Relaxed structures: LaP5

One point defect at a time was put into LaP5: P vacancy (5-fold site); La vacancy. The perfect cell has 36 atoms. Its lattice was held, and the atoms relaxed.

LaP5 (P21/m), relaxed in PBEsol (VASP):
{"group": "P2_1/m", "cell": {"a": 4.63, "b": 9.609, "c": 5.634, "beta": 109.05}, "sites": [["La", "2e", 0.0999, 0.25, 0.4084], ["P", "2e", 0.2663, 0.25, 0.9472], ["P", "4f", 0.2926, 0.5558, 0.383], ["P", "4f", 0.3738, 0.5932, 0.0254]]}

A neutral P vacancy (5-fold site) in LaP5 (P21/m), 36-atom cell, relaxed in PBEsol (VASP):
35
Lattice="7.0096 0 -4.5913 2.8764 0 8.6706 0 -9.6094 0" pbc="T T T"
P 6.334 -2.334 -3.313
P 6.686 -8.676 -2.908
P 6.612 -5.688 -2.911
P 5.962 -3.899 -1.794
P 5.916 -0.767 -1.796
P 3.841 -4.325 -1.388
P 3.748 -0.581 -1.366
P 6.225 -7.178 -1.341
La 3.48 -7.271 -0.403
La 7.817 -2.272 -0.009
La 2.197 -2.475 0.424
P 7.447 -5.302 1.034
P 5.04 -2.391 1.015
P 7.499 -9.035 1.114
P 1.754 -5.423 1.276
P 5.348 -8.773 1.496
P 5.32 -5.702 1.457
P 2.485 -0.311 2.469
P 4.666 -3.912 2.572
P 4.605 -0.905 2.626
P 8.121 -4.273 2.85
P 8.134 -0.593 2.86
P 4.938 -7.218 3.02
P 2.538 -4.283 3.021
La 2.049 -7.273 3.817
La 7.735 -7.25 3.803
La 6.402 -2.408 4.619
P 5.978 -9.067 5.53
P 5.983 -5.38 5.489
P 3.574 -2.407 5.481
P 3.831 -8.732 5.911
P 3.843 -5.737 5.905
P 3.258 -3.933 7.044
P 3.279 -0.907 7.084
P 3.552 -7.225 7.51

A neutral La vacancy in LaP5 (P21/m), 36-atom cell, relaxed in PBEsol (VASP):
35
Lattice="7.0096 0 -4.5913 2.8764 0 8.6706 0 -9.6094 0" pbc="T T T"
P 6.472 -2.402 -3.459
P 6.66 -8.698 -2.956
P 6.66 -5.716 -2.956
P 6.011 -3.883 -1.896
P 6.011 -0.922 -1.896
P 6.311 -7.207 -1.353
P 3.864 -4.199 -1.415
P 3.864 -0.606 -1.415
La 3.489 -7.207 -0.545
La 7.724 -2.402 0.192
P 4.762 -2.402 1.005
P 7.35 -9.07 1.051
P 7.35 -5.344 1.051
P 1.808 -9.007 1.261
P 1.808 -5.407 1.261
P 5.214 -8.72 1.49
P 5.214 -5.694 1.49
P 4.58 -3.894 2.602
P 4.58 -0.911 2.602
P 8.137 -4.287 2.821
P 8.137 -0.517 2.821
P 2.445 -4.323 3.01
P 2.445 -0.481 3.01
P 4.929 -7.207 3.079
La 7.755 -7.207 3.714
La 2.113 -7.207 3.974
La 6.447 -2.402 4.602
P 6.072 -9.053 5.51
P 6.072 -5.361 5.51
P 3.568 -2.402 5.532
P 3.9 -8.738 5.871
P 3.9 -5.676 5.871
P 3.291 -3.936 7.095
P 3.291 -0.868 7.095
P 3.547 -7.207 7.428
